Relaxed structures: HfTiN2

In HfTiN2, one Ti atom in 6 (site 2 of 2) was replaced by V, W or Pb. All runs used one cell of 24 atoms, in which the atoms and the lattice relaxed.

HfTiN2 (P2/m), relaxed in r2SCAN (VASP):
{"group": "P2/m", "cell": {"a": 4.388, "b": 4.395, "c": 6.971, "beta": 108.32}, "sites": [["Hf", "1e", 0.5, 0.5, 0], ["Hf", "2m", 0.3338, 0, 0.6676], ["N", "1b", 0, 0.5, 0], ["N", "1d", 0.5, 0, 0], ["N", "2m", 0.1661, 0, 0.3322], ["N", "2n", 0.3332, 0.5, 0.6663], ["Ti", "1a", 0, 0, 0], ["Ti", "2n", 0.1688, 0.5, 0.3379]]}

V substituting for Ti (site 2 of 2) in HfTiN2 (P2/m), 1 in 6, spin-polarized, relaxed in PBE (VASP):
{"group": "C2/m", "cell": {"a": 8.805, "b": 8.825, "c": 6.981, "beta": 108.38}, "sites": [["Hf", "4e", 0.25, 0.25, 0], ["Hf", "4i", 0.1663, 0, 0.6684], ["Hf", "4i", 0.1679, 0.5, 0.6681], ["N", "4g", 0, 0.2512, 0], ["N", "4i", 0.0827, 0, 0.3311], ["N", "4i", 0.0827, 0.5, 0.3308], ["N", "4i", 0.2499, 0.5, 0.0002], ["N", "8j", 0.1663, 0.2498, 0.6651], ["Ti", "2b", 0, 0.5, 0], ["Ti", "8j", 0.0843, 0.2518, 0.3373], ["V", "2a", 0, 0, 0]]}

W substituting for Ti (site 2 of 2) in HfTiN2 (P2/m), 1 in 6, relaxed in PBE (VASP):
{"group": "C2/m", "cell": {"a": 8.826, "b": 8.833, "c": 6.998, "beta": 108.49}, "sites": [["Hf", "4e", 0.25, 0.25, 0], ["Hf", "4i", 0.1663, 0, 0.668], ["Hf", "4i", 0.1681, 0.5, 0.6689], ["N", "4g", 0, 0.2541, 0], ["N", "4i", 0.083, 0.5, 0.3326], ["N", "4i", 0.0836, 0, 0.3348], ["N", "4i", 0.2446, 0.5, 0.0009], ["N", "8j", 0.1665, 0.25, 0.6658], ["Ti", "2b", 0, 0.5, 0], ["Ti", "8j", 0.0847, 0.2518, 0.3394], ["W", "2a", 0, 0, 0]]}

Pb substituting for Ti (site 2 of 2) in HfTiN2 (P2/m), 1 in 6, relaxed in PBE (VASP):
{"group": "C2/m", "cell": {"a": 8.971, "b": 8.977, "c": 7.15, "beta": 108.12}, "sites": [["Hf", "4e", 0.25, 0.25, 0], ["Hf", "4i", 0.1616, 0.5, 0.661], ["Hf", "4i", 0.1695, 0, 0.6692], ["N", "4g", 0, 0.2711, 0], ["N", "4i", 0.0837, 0.5, 0.3292], ["N", "4i", 0.0912, 0, 0.3582], ["N", "4i", 0.2286, 0.5, 0.9944], ["N", "8j", 0.1674, 0.25, 0.6692], ["Pb", "2a", 0, 0, 0], ["Ti", "2b", 0, 0.5, 0], ["Ti", "8j", 0.0875, 0.2563, 0.3506]]}

Pb substituting for Ti (site 2 of 2) in HfTiN2 (P2/m), 1 in 6, relaxed in r2SCAN (VASP):
{"group": "C2/m", "cell": {"a": 8.933, "b": 8.94, "c": 7.124, "beta": 108.11}, "sites": [["Hf", "4e", 0.25, 0.25, 0], ["Hf", "4i", 0.1613, 0.5, 0.6608], ["Hf", "4i", 0.1694, 0, 0.6688], ["N", "4g", 0, 0.271, 0], ["N", "4i", 0.0839, 0.5, 0.329], ["N", "4i", 0.0912, 0, 0.3586], ["N", "4i", 0.2288, 0.5, 0.9946], ["N", "8j", 0.1679, 0.2498, 0.6706], ["Pb", "2a", 0, 0, 0], ["Ti", "2b", 0, 0.5, 0], ["Ti", "8j", 0.0875, 0.2565, 0.3512]]}
